Orthorhombic Er3Mn4As4 from first principles

The starting structure is that of Eu3Pd4As4 (Pmmm), with Eu replaced by Er, and Pd replaced by Mn.

Method
VASP relaxed the atoms and the lattice in PBE, with PBE PAW potentials (Mn_pv, As, Er_3), a 520 eV cutoff, Gaussian smearing of 0.1 eV and 7×7×1 k-points along the computed cell's own vectors. The spins are collinear and spin–orbit coupling is left out, so no moment has an orbital part. An atom's moment is the part within a sphere round it, so the atoms' moments needn't add up to the cell's. In a test, such moments on V to Ni lay typically 0.2 to 0.4 μB from measured ordered moments. In a test, a search of spin orders like the one below ended with antiparallel spins for three in four known antiferromagnets, and with parallel ones for seven in eight ferromagnets.

Computing times, on virtual CPUs of a shared server
Method | k-points | Work | Runs | Total CPU time
PBE (VASP) | 7×7×1 | 1 cell of 22 atoms, relaxed | 11 | 12 h
A total includes any relaxation, mostly from another method's geometry, and further runs for band edges, spin states, other properties or references, whose cells and meshes can differ.

A machine-learned potential finds that the relaxed structure, once disturbed, distorts and gains about 20 meV per atom or more. The 4f electrons of Er are frozen in the core, as in Er³⁺, so no computed moment includes theirs. By Hund's rules the free ion has 9 μB, from spin and orbit together, and a crystal's field can lower that. The PBE formation energy is against the pure elements, each relaxed by the same method, and has no fitted corrections. In a test on known compounds, such values lay typically 0.05 eV per atom from measured enthalpies, and over 0.18 in one case of ten. It doesn't show whether the crystal is stable against other compounds.

Structure
The crystal is orthorhombic (Pmmm). Its 22-atom cell in fractional coordinates:
a, b, c = 3.722, 4.088, 25.922 Å; α, β, γ = 90°, 90°, 90°
Mn 0 0 0.405
Mn 0 0 0.095
Mn 0.5 0 0.25
Mn 0 0.5 0.25
Mn 0 0 0.905
Mn 0 0 0.595
Mn 0.5 0 0.75
Mn 0 0.5 0.75
As 0 0 0.1882
As 0 0.5 0.0532
As 0 0 0.3118
As 0 0.5 0.4468
As 0 0 0.6882
As 0 0.5 0.5532
As 0 0 0.8118
As 0 0.5 0.9468
Er 0.5 0.5 0.1481
Er 0.5 0.5 0.3519
Er 0.5 0 0
Er 0.5 0.5 0.6481
Er 0.5 0.5 0.8519
Er 0.5 0 0.5

Spin moments in μB, without the 4f electrons of Er, in the same order of atoms:
PBE: 2.56 2.56 1.66 2.68 −2.56 −2.56 −1.66 −2.68 −0.06 0.01 −0.06 0.01 0.06 −0.01 0.06 −0.01 −0.15 −0.15 0.00 0.15 0.15 0.00

Results
Property | Method and value
Net spin moment of the 22-atom cell, without the 4f electrons of Er | PBE gives 0.00 μB
Formation energy | PBE gives −0.577 eV/atom
Volume | PBE gives 17.93 Å³ per atom

In PBE the state given has antiparallel spins that cancel, and no gap or one of under 0.1 eV. Its spins started with sizes of 4 μB on Mn. The cell was doubled to hold this order. The crystal was first relaxed from a start with parallel spins, and two other patterns of signs were then tried at that geometry. The lower lay 5 meV per atom of Mn below the first state, so it was relaxed in its turn and is the one given. The first had parallel spins, with a net moment of 18.20 μB for this cell. So small a difference leaves the true order open. The relaxation kept the symmetry of the atoms and their starting spins. Any distortions of under 0.02 Å were then averaged out.